Relaxed structures: BiTaO4

A uniaxial stress strained BiTaO4 along [001]. Positive strain is tensile. Indices refer to the conventional cell of the ordered crystal (I41/amd). The atoms and the rest of the lattice relaxed, so that the only stress is the imposed one.

BiTaO4 (I41/amd), -1% uniaxial strain along [001], relaxed in PBEsol (VASP):
{"group": "I4_1/amd", "origin": 2, "cell": {"a": 7.477, "c": 6.696}, "sites": [["Bi", "4b", 0, 0.25, 0.375], ["O", "16h", 0, 0.06, 0.6972], ["Ta", "4a", 0, 0.25, 0.875]]}

BiTaO4 (I41/amd), -2% uniaxial strain along [001], relaxed in PBEsol (VASP):
{"group": "I4_1/amd", "origin": 2, "cell": {"a": 7.502, "c": 6.628}, "sites": [["Bi", "4b", 0, 0.25, 0.375], ["O", "16h", 0, 0.0601, 0.6965], ["Ta", "4a", 0, 0.25, 0.875]]}

BiTaO4 (I41/amd), -3% uniaxial strain along [001], relaxed in PBEsol (VASP):
{"group": "I4_1/amd", "origin": 2, "cell": {"a": 7.527, "c": 6.56}, "sites": [["Bi", "4b", 0, 0.25, 0.375], ["O", "16h", 0, 0.06, 0.696], ["Ta", "4a", 0, 0.25, 0.875]]}

BiTaO4 (I41/amd), -3% uniaxial strain along [001], other dimensions held, relaxed in PBEsol (VASP):
{"group": "I4_1/amd", "origin": 2, "cell": {"a": 7.453, "c": 6.56}, "sites": [["Bi", "4b", 0, 0.25, 0.375], ["O", "16h", 0, 0.059, 0.6958], ["Ta", "4a", 0, 0.25, 0.875]]}
